Crystal record: Ba2Ca4Sr3Mg3 (C2/m)

Ba2Ca4Sr3Mg3 was derived from Ba2SrMg (P4/mmm) by replacing 66.7% of the Ba by Ca in an ordered pattern.

r2SCAN: meta-GGA DFT, gave the structure
HSE06: hybrid DFT, relaxed for itself
PBEsol: plane-wave DFT, relaxed for itself

Computing times, on virtual CPUs of a shared AMD EPYC server
Method | k-points | One run
r2SCAN | 6×6×3 | 94 s on 2 CPUs
PBEsol | 6×6×3 | 95 s on 1 CPU
r2SCAN (second run) | 6×6×3 | 67 s on 2 CPUs
HSE06 | 6×6×3 | 2.5 min on 8 CPUs
One run is the wall time to compute the 12-atom cell from scratch, at fixed geometry with those k-points, plus any analysis of its bands, orbitals and charges, which differs between methods.

HSE06 tends to make a metal's bands too wide and its moments too large, so a GGA is often nearer to measurement. The density of states is a broadened average over interpolated bands, and can be 20% or more from the value at the Fermi level itself.

Formation energy (eV/atom): r2SCAN gives −0.011, HSE06 gives −0.015, PBEsol gives −0.020
Volume per atom (Å³): r2SCAN gives 43.73, HSE06 gives 44.40, PBEsol gives 40.98
Bulk modulus (GPa): PBEsol gives 16
Density of states within 0.4 eV of E_F (states/eV per atom): r2SCAN gives 1.03, HSE06 gives 0.89, PBEsol gives 1.13
Shear modulus (GPa): PBEsol gives 10
Debye temperature from elasticity (K): PBEsol gives 187

It has no band gap in r2SCAN. It has none in HSE06 either.

At 0 K, r2SCAN finds no imaginary vibration at the zone centre, though the machine-learned potential PET-MAD-S 1.6 finds it unstable, with imaginary vibration in a supercell of 24 atoms (down to 38i cm⁻¹). Its r2SCAN energy of mixing from Ba2SrMg and Ca2SrMg in the P4/mmm structure is +11 meV/atom.

{"space_group": "C2/m (No. 12)", "abc_angstrom": [17.674, 5.869, 10.118], "angles": [90, 90.55, 90], "sites": [["Mg", "4i", 0.3356, 0, 0.5039], ["Mg", "2c", 0, 0, 0.5], ["Sr", "4i", 0.6623, 0, 0.0076], ["Sr", "2a", 0, 0, 0], ["Ca", "4i", 0.1622, 0, 0.3054], ["Ba", "4i", 0.1678, 0, 0.7065], ["Ca", "4i", 0.503, 0, 0.3094]]}